Relaxed structures: LaFBrI

In LaFBrI, every F atom was replaced by H or Cl. Each began in the structure of LaFBrI, and the atoms and the lattice relaxed within its symmetry.

LaFBrI (R3m), relaxed in BEEF-vdW (VASP):
{"group": "R3m", "cell": {"a": 4.313, "c": 23.537}, "sites": [["Br", "3a", 0, 0, 0.2502], ["F", "3a", 0, 0, 0.6665], ["I", "3a", 0, 0, 0.4296], ["La", "3a", 0, 0, 0.9999]]}

LaFBrI (R3m), relaxed in LDA (GPAW):
{"group": "R3m", "cell": {"a": 4.169, "c": 21.632}, "sites": [["Br", "3a", 0, 0, 0.2451], ["F", "3a", 0, 0, 0.666], ["I", "3a", 0, 0, 0.4354], ["La", "3a", 0, 0, 0.9997]]}

LaHBrI (R3m), relaxed in rVV10 (our DFT code):
{"group": "R3m", "cell": {"a": 4.19, "c": 22.06}, "sites": [["Br", "3a", 0, 0, 0.2447], ["H", "3a", 0, 0, 0.6676], ["I", "3a", 0, 0, 0.4344], ["La", "3a", 0, 0, 0.9995]]}

LaHBrI (R3m), relaxed in r2SCAN+D3(BJ) (our DFT code):
{"group": "R3m", "cell": {"a": 4.161, "c": 22.262}, "sites": [["Br", "3a", 0, 0, 0.7531], ["H", "3a", 0, 0, 0.3323], ["I", "3a", 0, 0, 0.5679], ["La", "3a", 0, 0, 0.0005]]}

LaHBrI (R3m), relaxed in LDA (GPAW):
{"group": "R3m", "cell": {"a": 4.086, "c": 21.48}, "sites": [["Br", "3a", 0, 0, 0.7546], ["H", "3a", 0, 0, 0.3319], ["I", "3a", 0, 0, 0.5666], ["La", "3a", 0, 0, 0.0007]]}

LaClBrI (R3m), unstable to distortion according to a learned potential, relaxed in rVV10 (our DFT code):
{"group": "R3m", "cell": {"a": 4.866, "c": 20.203}, "sites": [["Br", "3a", 0, 0, 0.7558], ["Cl", "3a", 0, 0, 0.3369], ["I", "3a", 0, 0, 0.5611], ["La", "3a", 0, 0, 0.0001]]}

LaClBrI (R3m), unstable to distortion according to a learned potential, relaxed in r2SCAN+D3(BJ) (our DFT code):
{"group": "R3m", "cell": {"a": 4.825, "c": 20.668}, "sites": [["Br", "3a", 0, 0, 0.7528], ["Cl", "3a", 0, 0, 0.3367], ["I", "3a", 0, 0, 0.5643], ["La", "3a", 0, 0, 0.0001]]}

LaClBrI (R3m), unstable to distortion according to a learned potential, relaxed in BEEF-vdW (VASP):
{"group": "R3m", "cell": {"a": 4.874, "c": 22.085}, "sites": [["Br", "3a", 0, 0, 0.7492], ["Cl", "3a", 0, 0, 0.3355], ["I", "3a", 0, 0, 0.5691], ["La", "3a", 0, 0, 0.9999]]}

LaClBrI (R3m), unstable to distortion according to a learned potential, relaxed in LDA (GPAW):
{"group": "R3m", "cell": {"a": 4.74, "c": 19.733}, "sites": [["Br", "3a", 0, 0, 0.246], ["Cl", "3a", 0, 0, 0.6625], ["I", "3a", 0, 0, 0.4376], ["La", "3a", 0, 0, 0]]}

LaHBrI (R3m), held on the lattice of LaFBrI, relaxed in HSE06+D3 (VASP):
{"group": "R3m", "cell": {"a": 4.248, "c": 22.893}, "sites": [["Br", "3a", 0, 0, 0.7486], ["H", "3a", 0, 0, 0.3323], ["I", "3a", 0, 0, 0.5724], ["La", "3a", 0, 0, 0.0005]]}

LaHBrI (R3m), held on the lattice of LaFBrI, relaxed in rVV10 (our DFT code):
{"group": "R3m", "cell": {"a": 4.281, "c": 22.138}, "sites": [["Br", "3a", 0, 0, 0.2464], ["H", "3a", 0, 0, 0.6674], ["I", "3a", 0, 0, 0.433], ["La", "3a", 0, 0, 0.9994]]}

LaHBrI (R3m), held on the lattice of LaFBrI, relaxed in r2SCAN+D3(BJ) (our DFT code):
{"group": "R3m", "cell": {"a": 4.249, "c": 22.407}, "sites": [["Br", "3a", 0, 0, 0.2488], ["H", "3a", 0, 0, 0.6675], ["I", "3a", 0, 0, 0.4304], ["La", "3a", 0, 0, 0.9995]]}

LaHBrI (R3m), held on the lattice of LaFBrI, relaxed in LDA (GPAW):
{"group": "R3m", "cell": {"a": 4.169, "c": 21.633}, "sites": [["Br", "3a", 0, 0, 0.2475], ["H", "3a", 0, 0, 0.6679], ["I", "3a", 0, 0, 0.4316], ["La", "3a", 0, 0, 0.9993]]}
